Relaxed structures: NiAgSn2

A uniaxial stress strained NiAgSn2 along [010]. Positive strain is tensile. Indices refer to the conventional cell of the ordered crystal (P21/m). The atoms and the rest of the lattice relaxed, so that the only stress is the imposed one.

NiAgSn2 (P21/m), -1.5% uniaxial strain along [010], relaxed in PBEsol:
{"group": "P2_1/m", "cell": {"a": 5.529, "b": 4.0, "c": 7.214, "beta": 111.0}, "sites": [["Ag", "2e", 0.4131, 0.25, 0.2267], ["Ni", "2e", 0.1311, 0.75, 0.2903], ["Sn", "2e", 0.1722, 0.75, 0.9197], ["Sn", "2e", 0.2402, 0.25, 0.5602]]}

NiAgSn2 (P21/m), -1.5% uniaxial strain along [010], relaxed in HSE06:
{"group": "P2_1/m", "cell": {"a": 5.697, "b": 3.967, "c": 7.217, "beta": 109.49}, "sites": [["Ag", "2e", 0.4242, 0.25, 0.2291], ["Ni", "2e", 0.1265, 0.75, 0.2851], ["Sn", "2e", 0.1585, 0.75, 0.9156], ["Sn", "2e", 0.228, 0.25, 0.5564]]}

NiAgSn2 (P21/m), -3% uniaxial strain along [010], relaxed in PBEsol:
{"group": "P2_1/m", "cell": {"a": 5.571, "b": 3.939, "c": 7.247, "beta": 110.41}, "sites": [["Ag", "2e", 0.4134, 0.25, 0.2265], ["Ni", "2e", 0.1267, 0.75, 0.2875], ["Sn", "2e", 0.1732, 0.75, 0.9195], ["Sn", "2e", 0.2388, 0.25, 0.5586]]}

NiAgSn2 (P21/m), -3% uniaxial strain along [010], relaxed in HSE06:
{"group": "P2_1/m", "cell": {"a": 5.778, "b": 3.907, "c": 7.228, "beta": 108.48}, "sites": [["Ag", "2e", 0.4261, 0.25, 0.2301], ["Ni", "2e", 0.122, 0.75, 0.2816], ["Sn", "2e", 0.1602, 0.75, 0.9161], ["Sn", "2e", 0.2256, 0.25, 0.5549]]}

NiAgSn2 (P21/m), -4.5% uniaxial strain along [010], relaxed in PBEsol:
{"group": "P2_1/m", "cell": {"a": 5.619, "b": 3.878, "c": 7.275, "beta": 109.67}, "sites": [["Ag", "2e", 0.415, 0.25, 0.227], ["Ni", "2e", 0.1228, 0.75, 0.2845], ["Sn", "2e", 0.1738, 0.75, 0.9198], ["Sn", "2e", 0.2368, 0.25, 0.557]]}

NiAgSn2 (P21/m), -4.5% uniaxial strain along [010], relaxed in HSE06:
{"group": "P2_1/m", "cell": {"a": 5.826, "b": 3.846, "c": 7.265, "beta": 107.71}, "sites": [["Ag", "2e", 0.4266, 0.25, 0.2292], ["Ni", "2e", 0.1196, 0.75, 0.2798], ["Sn", "2e", 0.1609, 0.75, 0.916], ["Sn", "2e", 0.2246, 0.25, 0.5533]]}

NiAgSn2 (P21/m), -4.5% uniaxial strain along [010], other dimensions held, relaxed in PBEsol:
{"group": "P2_1/m", "cell": {"a": 5.479, "b": 3.878, "c": 7.189, "beta": 111.56}, "sites": [["Ag", "2e", 0.4089, 0.25, 0.2238], ["Ni", "2e", 0.1278, 0.75, 0.2903], ["Sn", "2e", 0.1784, 0.75, 0.9194], ["Sn", "2e", 0.2417, 0.25, 0.5602]]}

NiAgSn2 (P21/m), -4.5% uniaxial strain along [010], other dimensions held, relaxed in HSE06:
{"group": "P2_1/m", "cell": {"a": 5.641, "b": 3.846, "c": 7.202, "beta": 110.13}, "sites": [["Ag", "2e", 0.419, 0.25, 0.2266], ["Ni", "2e", 0.1239, 0.75, 0.2859], ["Sn", "2e", 0.1676, 0.75, 0.9168], ["Sn", "2e", 0.2311, 0.25, 0.5571]]}
